Relaxed structures: Fe2ZrSi2

In Fe2ZrSi2, every Fe atom was replaced by Co, Ni or Pd. Each began in the structure of Fe2ZrSi2, and the atoms and the lattice relaxed within its symmetry.

Fe2ZrSi2 (I4/mmm), relaxed in r2SCAN+rVV10 (VASP):
{"group": "I4/mmm", "cell": {"a": 3.841, "c": 9.154}, "sites": [["Fe", "4d", 0, 0.5, 0.25], ["Si", "4e", 0, 0, 0.3697], ["Zr", "2a", 0, 0, 0]]}

Pd2ZrSi2 (I4/mmm), held on the lattice of Fe2ZrSi2, relaxed in PBEsol (VASP):
{"group": "I4/mmm", "cell": {"a": 3.807, "c": 9.262}, "sites": [["Pd", "4d", 0, 0.5, 0.25], ["Si", "4e", 0, 0, 0.3864], ["Zr", "2a", 0, 0, 0]]}

Pd2ZrSi2 (I4/mmm), held on the lattice of Fe2ZrSi2, relaxed in LDA (GPAW):
{"group": "I4/mmm", "cell": {"a": 3.771, "c": 9.232}, "sites": [["Pd", "4d", 0, 0.5, 0.25], ["Si", "4e", 0, 0, 0.3868], ["Zr", "2a", 0, 0, 0]]}
